Relaxed structures: TiAl2

Films of TiAl2 with (010) faces were cut to different thicknesses. Each has the bulk's composition, and bare surfaces. The in-plane lattice was held at the bulk's, and all atoms relaxed.

TiAl2 (Cmmm), relaxed in LDA (Quantum ESPRESSO):
{"group": "Cmmm", "cell": {"a": 3.863, "b": 11.947, "c": 3.928}, "sites": [["Al", "2b", 0, 0.5, 0], ["Al", "2d", 0, 0, 0.5], ["Al", "4j", 0, 0.327, 0.5], ["Ti", "4i", 0, 0.156, 0]]}

The (010) surface of TiAl2 (Cmmm), 6.0 Å film, relaxed in LDA (Quantum ESPRESSO):
6
Lattice="3.9279 0 0 0 3.8629 0 0 0 17.1373" pbc="T T F"
Al 1.964 0 6.49
Ti 0 1.931 6.763
Al 0 0 8.569
Al 1.964 1.931 8.569
Ti 0 1.931 10.374
Al 1.964 0 10.647

The (010) surface of TiAl2 (Cmmm), 12.0 Å film, relaxed in LDA (Quantum ESPRESSO):
12
Lattice="3.9279 0 0 0 3.8629 0 0 0 23.1188" pbc="T T F"
Al 1.964 0 6.478
Ti 0 1.931 6.768
Al 0 0 8.557
Al 1.964 1.931 8.554
Ti 0 1.931 10.443
Al 1.964 0 10.631
Al 1.964 1.931 12.488
Ti 0 0 12.676
Al 1.964 0 14.565
Al 0 1.931 14.561
Ti 0 0 16.35
Al 1.964 1.931 16.641

The (010) surface of TiAl2 (Cmmm), 17.9 Å film, relaxed in LDA (Quantum ESPRESSO):
18
Lattice="3.9279 0 0 0 3.8629 0 0 0 29.1004" pbc="T T F"
Al 1.964 0 6.487
Ti 0 1.931 6.773
Al 0 0 8.564
Al 1.964 1.931 8.561
Ti 0 1.931 10.445
Al 1.964 0 10.636
Al 1.964 1.931 12.483
Ti 0 0 12.683
Al 1.964 0 14.55
Al 0 1.931 14.55
Ti 0 0 16.417
Al 1.964 1.931 16.618
Al 1.964 0 18.465
Ti 0 1.931 18.656
Al 0 0 20.536
Al 1.964 1.931 20.539
Ti 0 1.931 22.327
Al 1.964 0 22.614
